Relaxed structures: Mo2Co

Hydrostatic pressure was applied to Mo2Co. The atoms and the lattice relaxed at each pressure.

Mo2Co (Fm-3m), unstable to distortion according to a learned potential, relaxed in LDA (VASP):
{"group": "Fm-3m", "cell": {"a": 5.633}, "sites": [["Co", "4a", 0, 0, 0], ["Mo", "8c", 0.25, 0.25, 0.25]]}

Mo2Co (Fm-3m), at 1.5 GPa, relaxed in LDA (VASP):
{"group": "Fm-3m", "cell": {"a": 5.622}, "sites": [["Co", "4a", 0, 0, 0], ["Mo", "8c", 0.25, 0.25, 0.25]]}

Mo2Co (Fm-3m), at 3 GPa, relaxed in LDA (VASP):
{"group": "Fm-3m", "cell": {"a": 5.611}, "sites": [["Co", "4a", 0, 0, 0], ["Mo", "8c", 0.25, 0.25, 0.25]]}

Mo2Co (Fm-3m), at 6 GPa, relaxed in LDA (VASP):
{"group": "Fm-3m", "cell": {"a": 5.589}, "sites": [["Co", "4a", 0, 0, 0], ["Mo", "8c", 0.25, 0.25, 0.25]]}
